Relaxed structures: CaCd3O4

The amount of Sb in CaCd3O4 was varied, by putting it in place of one Cd atom (site 2 of 2) in cells of 32 and 16 atoms. In each cell the atoms and the lattice relaxed.

CaCd3O4 (P4/mmm), relaxed in PBEsol (VASP):
{"group": "P4/mmm", "cell": {"a": 3.347, "c": 9.397}, "sites": [["Ca", "1a", 0, 0, 0], ["Cd", "1b", 0, 0, 0.5], ["Cd", "2h", 0.5, 0.5, 0.2522], ["O", "1c", 0.5, 0.5, 0], ["O", "1d", 0.5, 0.5, 0.5], ["O", "2g", 0, 0, 0.2515]]}

Sb substituting for Cd (site 2 of 2) in CaCd3O4 (P4/mmm), 8.33% Sb, relaxed in r2SCAN (VASP):
{"group": "Fmm2", "cell": {"a": 9.555, "b": 18.931, "c": 9.638}, "sites": [["Ca", "8b", 0.25, 0.25, 0.0016], ["Ca", "8c", 0, 0.2492, 0.251], ["Cd", "4a", 0, 0, 0.742], ["Cd", "8c", 0, 0.1233, 0.9976], ["Cd", "8c", 0, 0.1268, 0.5039], ["Cd", "8d", 0.2425, 0, 0.0017], ["Cd", "16e", 0.2469, 0.1251, 0.752], ["O", "4a", 0, 0, 0.4706], ["O", "4a", 0, 0, 0.974], ["O", "8b", 0.25, 0.25, 0.2517], ["O", "8c", 0, 0.1223, 0.258], ["O", "8c", 0, 0.1237, 0.745], ["O", "8c", 0, 0.2483, 0.001], ["O", "8d", 0.2429, 0, 0.2521], ["O", "16e", 0.2491, 0.1235, 0.0025], ["Sb", "4a", 0, 0, 0.2565]]}

Sb substituting for Cd (site 2 of 2) in CaCd3O4 (P4/mmm), 8.33% Sb, relaxed in PBEsol (VASP):
{"group": "Fmm2", "cell": {"a": 9.516, "b": 18.867, "c": 9.567}, "sites": [["Ca", "8b", 0.25, 0.25, 0.001], ["Ca", "8c", 0, 0.2494, 0.2506], ["Cd", "4a", 0, 0, 0.7454], ["Cd", "8c", 0, 0.124, 0.9978], ["Cd", "8c", 0, 0.1266, 0.5034], ["Cd", "8d", 0.2449, 0, 0.0015], ["Cd", "16e", 0.2471, 0.1254, 0.7515], ["O", "4a", 0, 0, 0.4758], ["O", "4a", 0, 0, 0.9822], ["O", "8b", 0.25, 0.25, 0.2511], ["O", "8c", 0, 0.1228, 0.2553], ["O", "8c", 0, 0.1234, 0.7461], ["O", "8c", 0, 0.2487, 0.0005], ["O", "8d", 0.2439, 0, 0.251], ["O", "16e", 0.2495, 0.1236, 0.0017], ["Sb", "4a", 0, 0, 0.2544]]}

Sb substituting for Cd (site 2 of 2) in CaCd3O4 (P4/mmm), 16.7% Sb, relaxed in r2SCAN (VASP):
{"group": "Fmm2", "cell": {"a": 6.932, "b": 18.868, "c": 6.835}, "sites": [["Ca", "8c", 0, 0.2494, 0.741], ["Cd", "4a", 0, 0, 0.7435], ["Cd", "16e", 0.2497, 0.1259, 0.4903], ["O", "8b", 0.25, 0.25, 0.4911], ["O", "8c", 0, 0.1206, 0.2389], ["O", "8c", 0, 0.1218, 0.7401], ["O", "8d", 0.2065, 0, 0.0492], ["Sb", "4a", 0, 0, 0.2499]]}

Sb substituting for Cd (site 2 of 2) in CaCd3O4 (P4/mmm), 16.7% Sb, relaxed in PBEsol (VASP):
{"group": "Fmm2", "cell": {"a": 6.879, "b": 18.822, "c": 6.794}, "sites": [["Ca", "8c", 0, 0.2492, 0.7414], ["Cd", "4a", 0, 0, 0.7435], ["Cd", "16e", 0.2497, 0.1262, 0.4904], ["O", "8b", 0.25, 0.25, 0.4916], ["O", "8c", 0, 0.121, 0.24], ["O", "8c", 0, 0.1219, 0.7405], ["O", "8d", 0.2095, 0, 0.0457], ["Sb", "4a", 0, 0, 0.2515]]}
